Magnetic moments of TbV2Fe10 (Immm)

The starting structure is Materials Project mp-1217854.

Method
VASP relaxed the atoms and the lattice in PBE, with PBE PAW potentials (V_pv, Fe_pv, Tb_3), a 520 eV cutoff, Gaussian smearing of 0.1 eV and 6×6×6 k-points along the computed cell's own vectors. The spins are collinear and spin–orbit coupling is left out, so no moment has an orbital part. An atom's moment is the part within a sphere round it, so the atoms' moments needn't add up to the cell's. In a test, such moments on V to Ni lay typically 0.2 to 0.4 μB from measured ordered moments. In a test, a search of spin orders like the one below ended with antiparallel spins for three in four known antiferromagnets, and with parallel ones for seven in eight ferromagnets.

Computing times, on virtual CPUs of a shared Intel Xeon server
Method | k-points | Work | Runs | Total CPU time
PBE (VASP) | 6×6×6 | 1 cell of 13 atoms, relaxed | 5 | 42 h
A total includes any relaxation, mostly from another method's geometry, and further runs for band edges, spin states, other properties or references, whose cells and meshes can differ.

The 4f electrons of Tb are frozen in the core, as in Tb³⁺, so no computed moment includes theirs. By Hund's rules the free ion has 9 μB, from spin and orbit together, and a crystal's field can lower that. The PBE formation energy is against the pure elements, each relaxed by the same method, and has no fitted corrections. In a test on known compounds, such values lay typically 0.05 eV per atom from measured enthalpies, and over 0.18 in one case of ten. It doesn't show whether the crystal is stable against other compounds.

Results
Property | Method and value
Net spin moment of the 13-atom cell, without the 4f electrons of Tb | PBE gives 16.66 μB
Formation energy | PBE gives −0.070 eV/atom
Volume | PBE gives 12.91 Å³ per atom

In PBE the state given has antiparallel spins that don't cancel, and no gap or one of under 0.1 eV. Its spins started with sizes of 2.5 μB on V and 3 μB on Fe. The crystal was first relaxed from a start with parallel spins, and two other patterns of signs were then tried at that geometry. The first state is the one given. The nearest other had antiparallel spins that cancel, and lay 94 meV per atom of Fe or V above it. An order that wasn't tried may lie lower. The relaxation kept the symmetry of the atoms and their starting spins. Any distortions of under 0.02 Å were then averaged out.

Structure
The crystal is orthorhombic (Immm). Its 13-atom cell in fractional coordinates:
a, b, c = 6.431, 6.431, 6.431 Å; α, β, γ = 137.38°, 98.04°, 97.14°
V 0.6407 0.6407 0
V 0.3593 0.3593 0
Fe 0.2262 0.5 0.7262
Fe 0.7738 0.5 0.2738
Fe 0.2288 0.7288 0.5
Fe 0.7712 0.2712 0.5
Fe 0 0 0.5
Fe 0 0.5 0
Fe 0.5 0.5 0.5
Fe 0.5 0 0
Fe 0.6409 0 0.6409
Fe 0.3591 0 0.3591
Tb 0 0 0

Spin moments in μB, without the 4f electrons of Tb, in the same order of atoms:
PBE: −1.03 −1.03 2.06 2.06 2.01 2.01 1.70 1.70 1.70 1.70 2.39 2.39 −0.35